Relaxed structures: MgPtSn

In MgPtSn, every Mg atom was replaced by Li, Zn or Cd. Each began in the structure of MgPtSn, and the atoms and the lattice relaxed within its symmetry.

MgPtSn (F-43m), relaxed in PBEsol (our DFT code):
{"group": "F-43m", "cell": {"a": 6.28}, "sites": [["Mg", "4a", 0, 0, 0], ["Pt", "4c", 0.25, 0.25, 0.25], ["Sn", "4b", 0, 0, 0.5]]}

MgPtSn (F-43m), relaxed in rVV10 (VASP):
{"group": "F-43m", "cell": {"a": 6.411}, "sites": [["Mg", "4a", 0, 0, 0], ["Pt", "4c", 0.25, 0.25, 0.25], ["Sn", "4b", 0, 0, 0.5]]}

MgPtSn (F-43m), relaxed in r2SCAN+rVV10 (VASP):
{"group": "F-43m", "cell": {"a": 6.274}, "sites": [["Mg", "4a", 0, 0, 0], ["Pt", "4c", 0.25, 0.25, 0.25], ["Sn", "4b", 0, 0, 0.5]]}

MgPtSn (F-43m), relaxed in SCAN+rVV10 (VASP):
{"group": "F-43m", "cell": {"a": 6.229}, "sites": [["Mg", "4a", 0, 0, 0], ["Pt", "4c", 0.25, 0.25, 0.25], ["Sn", "4b", 0, 0, 0.5]]}

MgPtSn (F-43m), relaxed in HSE06 (our DFT code):
{"group": "F-43m", "cell": {"a": 6.293}, "sites": [["Mg", "4a", 0, 0, 0], ["Pt", "4c", 0.25, 0.25, 0.25], ["Sn", "4b", 0, 0, 0.5]]}

LiPtSn (F-43m), relaxed in PBEsol (our DFT code):
{"group": "F-43m", "cell": {"a": 6.134}, "sites": [["Li", "4a", 0, 0, 0], ["Pt", "4c", 0.25, 0.25, 0.25], ["Sn", "4b", 0, 0, 0.5]]}

LiPtSn (F-43m), relaxed in r2SCAN+rVV10 (VASP):
{"group": "F-43m", "cell": {"a": 6.135}, "sites": [["Li", "4a", 0, 0, 0], ["Pt", "4c", 0.25, 0.25, 0.25], ["Sn", "4b", 0, 0, 0.5]]}

LiPtSn (F-43m), relaxed in SCAN+rVV10 (VASP):
{"group": "F-43m", "cell": {"a": 6.087}, "sites": [["Li", "4a", 0, 0, 0], ["Pt", "4c", 0.25, 0.25, 0.25], ["Sn", "4b", 0, 0, 0.5]]}

LiPtSn (F-43m), relaxed in HSE06 (our DFT code):
{"group": "F-43m", "cell": {"a": 6.156}, "sites": [["Li", "4a", 0, 0, 0], ["Pt", "4c", 0.25, 0.25, 0.25], ["Sn", "4b", 0, 0, 0.5]]}

ZnPtSn (F-43m), relaxed in PBEsol (our DFT code):
{"group": "F-43m", "cell": {"a": 6.142}, "sites": [["Pt", "4c", 0.25, 0.25, 0.25], ["Sn", "4b", 0, 0, 0.5], ["Zn", "4a", 0, 0, 0]]}

ZnPtSn (F-43m), relaxed in r2SCAN+rVV10 (VASP):
{"group": "F-43m", "cell": {"a": 6.145}, "sites": [["Pt", "4c", 0.25, 0.25, 0.25], ["Sn", "4b", 0, 0, 0.5], ["Zn", "4a", 0, 0, 0]]}

ZnPtSn (F-43m), relaxed in SCAN+rVV10 (VASP):
{"group": "F-43m", "cell": {"a": 6.098}, "sites": [["Pt", "4c", 0.25, 0.25, 0.25], ["Sn", "4b", 0, 0, 0.5], ["Zn", "4a", 0, 0, 0]]}

ZnPtSn (F-43m), relaxed in HSE06 (our DFT code):
{"group": "F-43m", "cell": {"a": 6.174}, "sites": [["Pt", "4c", 0.25, 0.25, 0.25], ["Sn", "4b", 0, 0, 0.5], ["Zn", "4a", 0, 0, 0]]}

CdPtSn (F-43m), relaxed in PBEsol (our DFT code):
{"group": "F-43m", "cell": {"a": 6.348}, "sites": [["Cd", "4a", 0, 0, 0], ["Pt", "4c", 0.25, 0.25, 0.25], ["Sn", "4b", 0, 0, 0.5]]}

CdPtSn (F-43m), relaxed in rVV10 (VASP):
{"group": "F-43m", "cell": {"a": 6.528}, "sites": [["Cd", "4a", 0, 0, 0], ["Pt", "4c", 0.25, 0.25, 0.25], ["Sn", "4b", 0, 0, 0.5]]}

CdPtSn (F-43m), relaxed in r2SCAN+rVV10 (VASP):
{"group": "F-43m", "cell": {"a": 6.365}, "sites": [["Cd", "4a", 0, 0, 0], ["Pt", "4c", 0.25, 0.25, 0.25], ["Sn", "4b", 0, 0, 0.5]]}

CdPtSn (F-43m), relaxed in SCAN+rVV10 (VASP):
{"group": "F-43m", "cell": {"a": 6.326}, "sites": [["Cd", "4a", 0, 0, 0], ["Pt", "4c", 0.25, 0.25, 0.25], ["Sn", "4b", 0, 0, 0.5]]}

CdPtSn (F-43m), relaxed in HSE06 (our DFT code):
{"group": "F-43m", "cell": {"a": 6.381}, "sites": [["Cd", "4a", 0, 0, 0], ["Pt", "4c", 0.25, 0.25, 0.25], ["Sn", "4b", 0, 0, 0.5]]}

CdPtSn (F-43m), held on the lattice of MgPtSn, relaxed in r2SCAN (our DFT code):
{"group": "F-43m", "cell": {"a": 6.298}, "sites": [["Cd", "4a", 0, 0, 0], ["Pt", "4c", 0.25, 0.25, 0.25], ["Sn", "4b", 0, 0, 0.5]]}

CdPtSn (F-43m), held on the lattice of MgPtSn, relaxed in PBEsol (our DFT code):
{"group": "F-43m", "cell": {"a": 6.28}, "sites": [["Cd", "4a", 0, 0, 0], ["Pt", "4c", 0.25, 0.25, 0.25], ["Sn", "4b", 0, 0, 0.5]]}

CdPtSn (F-43m), held on the lattice of MgPtSn, relaxed in r2SCAN+rVV10 (VASP):
{"group": "F-43m", "cell": {"a": 6.274}, "sites": [["Cd", "4a", 0, 0, 0], ["Pt", "4c", 0.25, 0.25, 0.25], ["Sn", "4b", 0, 0, 0.5]]}

CdPtSn (F-43m), held on the lattice of MgPtSn, relaxed in SCAN+rVV10 (VASP):
{"group": "F-43m", "cell": {"a": 6.23}, "sites": [["Cd", "4a", 0, 0, 0], ["Pt", "4c", 0.25, 0.25, 0.25], ["Sn", "4b", 0, 0, 0.5]]}

CdPtSn (F-43m), held on the lattice of MgPtSn, relaxed in HSE06 (our DFT code):
{"group": "F-43m", "cell": {"a": 6.293}, "sites": [["Cd", "4a", 0, 0, 0], ["Pt", "4c", 0.25, 0.25, 0.25], ["Sn", "4b", 0, 0, 0.5]]}
